Relaxed structures: CoNi4Cu3

Biaxial strain was applied to CoNi4Cu3 in the (001) plane. Positive strain is tensile. Indices refer to the conventional cell of the ordered crystal (P2/m). The atoms and the rest of the lattice relaxed, so that the only stress is the imposed one.

CoNi4Cu3 (P2/m), spin-polarized, relaxed in PBEsol:
{"group": "P2/m", "cell": {"a": 4.298, "b": 2.459, "c": 8.11, "beta": 90.28}, "sites": [["Co", "1h", 0.5, 0.5, 0.5], ["Cu", "1a", 0, 0, 0], ["Cu", "2m", 0.3244, 0, 0.7507], ["Ni", "1c", 0, 0, 0.5], ["Ni", "1e", 0.5, 0.5, 0], ["Ni", "2n", 0.1782, 0.5, 0.2543]]}

CoNi4Cu3 (P2/m), spin-polarized, relaxed in HSE06 (doubtful):
{"group": "P2/m", "cell": {"a": 4.471, "b": 2.539, "c": 8.33, "beta": 91.21}, "sites": [["Co", "1h", 0.5, 0.5, 0.5], ["Cu", "1a", 0, 0, 0], ["Cu", "2m", 0.3237, 0, 0.7527], ["Ni", "1c", 0, 0, 0.5], ["Ni", "1e", 0.5, 0.5, 0], ["Ni", "2n", 0.1766, 0.5, 0.2556]]}

CoNi4Cu3 (P2/m), spin-polarized, relaxed in HISS (doubtful):
{"group": "P2/m", "cell": {"a": 4.495, "b": 2.544, "c": 8.398, "beta": 92.39}, "sites": [["Co", "1h", 0.5, 0.5, 0.5], ["Cu", "1a", 0, 0, 0], ["Cu", "2m", 0.3234, 0, 0.7528], ["Ni", "1c", 0, 0, 0.5], ["Ni", "1e", 0.5, 0.5, 0], ["Ni", "2n", 0.1759, 0.5, 0.2552]]}

CoNi4Cu3 (P2/m), -1% biaxial strain in the (001) plane, spin-polarized, relaxed in PBEsol:
{"group": "P2/m", "cell": {"a": 4.255, "b": 2.434, "c": 8.165, "beta": 90.26}, "sites": [["Co", "1h", 0.5, 0.5, 0.5], ["Cu", "1a", 0, 0, 0], ["Cu", "2m", 0.3243, 0, 0.7507], ["Ni", "1c", 0, 0, 0.5], ["Ni", "1e", 0.5, 0.5, 0], ["Ni", "2n", 0.178, 0.5, 0.2543]]}

CoNi4Cu3 (P2/m), -1% biaxial strain in the (001) plane, spin-polarized, relaxed in HSE06 (doubtful):
{"group": "P2/m", "cell": {"a": 4.425, "b": 2.514, "c": 8.377, "beta": 91.09}, "sites": [["Co", "1h", 0.5, 0.5, 0.5], ["Cu", "1a", 0, 0, 0], ["Cu", "2m", 0.324, 0, 0.7527], ["Ni", "1c", 0, 0, 0.5], ["Ni", "1e", 0.5, 0.5, 0], ["Ni", "2n", 0.1761, 0.5, 0.2558]]}

CoNi4Cu3 (P2/m), -1% biaxial strain in the (001) plane, spin-polarized, relaxed in HISS (doubtful):
{"group": "P2/m", "cell": {"a": 4.449, "b": 2.519, "c": 8.452, "beta": 92.53}, "sites": [["Co", "1h", 0.5, 0.5, 0.5], ["Cu", "1a", 0, 0, 0], ["Cu", "2m", 0.3249, 0, 0.7529], ["Ni", "1c", 0, 0, 0.5], ["Ni", "1e", 0.5, 0.5, 0], ["Ni", "2n", 0.1744, 0.5, 0.2558]]}

CoNi4Cu3 (P2/m), +1% biaxial strain in the (001) plane, spin-polarized, relaxed in PBEsol:
{"group": "P2/m", "cell": {"a": 4.341, "b": 2.484, "c": 8.057, "beta": 90.29}, "sites": [["Co", "1h", 0.5, 0.5, 0.5], ["Cu", "1a", 0, 0, 0], ["Cu", "2m", 0.3246, 0, 0.7507], ["Ni", "1c", 0, 0, 0.5], ["Ni", "1e", 0.5, 0.5, 0], ["Ni", "2n", 0.1785, 0.5, 0.2543]]}

CoNi4Cu3 (P2/m), +1% biaxial strain in the (001) plane, spin-polarized, relaxed in HSE06 (doubtful):
{"group": "P2/m", "cell": {"a": 4.514, "b": 2.565, "c": 8.282, "beta": 91.3}, "sites": [["Co", "1h", 0.5, 0.5, 0.5], ["Cu", "1a", 0, 0, 0], ["Cu", "2m", 0.3238, 0, 0.7527], ["Ni", "1c", 0, 0, 0.5], ["Ni", "1e", 0.5, 0.5, 0], ["Ni", "2n", 0.1769, 0.5, 0.2554]]}

CoNi4Cu3 (P2/m), +1% biaxial strain in the (001) plane, spin-polarized, relaxed in HISS (doubtful):
{"group": "P2/m", "cell": {"a": 4.539, "b": 2.57, "c": 8.343, "beta": 92.25}, "sites": [["Co", "1h", 0.5, 0.5, 0.5], ["Cu", "1a", 0, 0, 0], ["Cu", "2m", 0.3221, 0, 0.7528], ["Ni", "1c", 0, 0, 0.5], ["Ni", "1e", 0.5, 0.5, 0], ["Ni", "2n", 0.1774, 0.5, 0.2547]]}

CoNi4Cu3 (P2/m), +2% biaxial strain in the (001) plane, spin-polarized, relaxed in PBEsol:
{"group": "P2/m", "cell": {"a": 4.384, "b": 2.508, "c": 8.003, "beta": 90.31}, "sites": [["Co", "1h", 0.5, 0.5, 0.5], ["Cu", "1a", 0, 0, 0], ["Cu", "2m", 0.3248, 0, 0.7507], ["Ni", "1c", 0, 0, 0.5], ["Ni", "1e", 0.5, 0.5, 0], ["Ni", "2n", 0.1788, 0.5, 0.2543]]}

CoNi4Cu3 (P2/m), +2% biaxial strain in the (001) plane, spin-polarized, relaxed in HSE06 (doubtful):
{"group": "P2/m", "cell": {"a": 4.559, "b": 2.591, "c": 8.234, "beta": 91.37}, "sites": [["Co", "1h", 0.5, 0.5, 0.5], ["Cu", "1a", 0, 0, 0], ["Cu", "2m", 0.3239, 0, 0.7527], ["Ni", "1c", 0, 0, 0.5], ["Ni", "1e", 0.5, 0.5, 0], ["Ni", "2n", 0.1773, 0.5, 0.2552]]}

CoNi4Cu3 (P2/m), +2% biaxial strain in the (001) plane, spin-polarized, relaxed in HISS (doubtful):
{"group": "P2/m", "cell": {"a": 4.584, "b": 2.596, "c": 8.255, "beta": 92.01}, "sites": [["Co", "1h", 0.5, 0.5, 0.5], ["Cu", "1a", 0, 0, 0], ["Cu", "2m", 0.3184, 0, 0.7526], ["Ni", "1c", 0, 0, 0.5], ["Ni", "1e", 0.5, 0.5, 0], ["Ni", "2n", 0.1856, 0.5, 0.2556]]}

CoNi4Cu3 (P2/m), +2% biaxial strain in the (001) plane, other dimensions held, spin-polarized, relaxed in PBEsol:
{"group": "P2/m", "cell": {"a": 4.384, "b": 2.508, "c": 8.11, "beta": 90.28}, "sites": [["Co", "1h", 0.5, 0.5, 0.5], ["Cu", "1a", 0, 0, 0], ["Cu", "2m", 0.3245, 0, 0.7507], ["Ni", "1c", 0, 0, 0.5], ["Ni", "1e", 0.5, 0.5, 0], ["Ni", "2n", 0.1791, 0.5, 0.2547]]}

CoNi4Cu3 (P2/m), +2% biaxial strain in the (001) plane, other dimensions held, spin-polarized, relaxed in HSE06 (doubtful):
{"group": "P2/m", "cell": {"a": 4.559, "b": 2.591, "c": 8.332, "beta": 91.19}, "sites": [["Co", "1h", 0.5, 0.5, 0.5], ["Cu", "1a", 0, 0, 0], ["Cu", "2m", 0.3241, 0, 0.7529], ["Ni", "1c", 0, 0, 0.5], ["Ni", "1e", 0.5, 0.5, 0], ["Ni", "2n", 0.1768, 0.5, 0.256]]}

CoNi4Cu3 (P2/m), +2% biaxial strain in the (001) plane, other dimensions held, spin-polarized, relaxed in HISS (doubtful):
{"group": "P2/m", "cell": {"a": 4.584, "b": 2.596, "c": 8.398, "beta": 92.29}, "sites": [["Co", "1h", 0.5, 0.5, 0.5], ["Cu", "1a", 0, 0, 0], ["Cu", "2m", 0.3168, 0, 0.7526], ["Ni", "1c", 0, 0, 0.5], ["Ni", "1e", 0.5, 0.5, 0], ["Ni", "2n", 0.1875, 0.5, 0.2542]]}
